Crystal record: Ta3Cu2Al3 (P3m1)

The starting structure is that of IrAl3 (P6_3/mmc), with Ir replaced by Cu and half of the Al replaced by Ta in one ordered arrangement.

Structure relaxed by r2SCAN in our DFT code. Relaxed separately: PBEsol (our DFT code).

Computing times, on virtual CPUs of a shared AMD EPYC server
Method | k-points | One run
r2SCAN (our DFT code) | 10×10×5 | 90 s on 1 CPU
PBEsol (our DFT code) | 10×10×5 | 54 s on 1 CPU
TM (VASP) | 10×10×5 | not given
revTPSS (VASP) | 10×10×5 | not given
HSE06 (our DFT code) | 8×8×4 | 1.7 min on 4 CPUs
One run is the wall time to compute the 8-atom cell from scratch, at fixed geometry with those k-points, plus any analysis of its bands, orbitals and charges, which differs between methods.

The resistivity is only the part that phonons cause in a perfect, ordered crystal, by the Boltzmann equation with harmonic phonons and no thermal expansion. In tests, half of 74 compounds measured 1.1 to 2 times r2SCAN's value, or 1.2 to 2.1 times PBEsol's, in part from their defects. A quarter measured more, carbides often several times as much, and a few about a third less than was computed. Spin-orbit coupling is left out, and can matter with Ta: in tests with Ta, W, Re, Ir and Pt, leaving it out put the resistivity 4 to 36% low. The mean over directions is the inverse of the mean conductivity, and is near a polycrystal's value.

Property | r2SCAN | PBEsol
Formation energy (eV/atom) | −0.028 | −0.007
Volume per atom (Å³) | 16.42 | 16.21
Resistivity from phonons at 300 K (mean over directions), in μΩ cm | n/a | 83.0
Bulk modulus (GPa) | n/a | 135

It has no band gap in r2SCAN. It has none in HSE06 either.

At 0 K, r2SCAN finds no imaginary vibration in a supercell of 256 atoms.

data_Ta3Cu2Al3
_symmetry_space_group_name_H-M 'P3m1'
_symmetry_Int_Tables_number 156
_cell_length_a 4.374
_cell_length_b 4.374
_cell_length_c 7.931
_cell_angle_alpha 90
_cell_angle_beta 90
_cell_angle_gamma 120
loop_
_atom_site_label
_atom_site_fract_x
_atom_site_fract_y
_atom_site_fract_z
Al1 0 0 0.3208
Al2 0.6667 0.3333 0.0897
Al3 0.3333 0.6667 0.907
Cu1 0.3333 0.6667 0.2177
Cu2 0.6667 0.3333 0.7832
Ta1 0 0 0.6872
Ta2 0.3333 0.6667 0.5586
Ta3 0.6667 0.3333 0.4358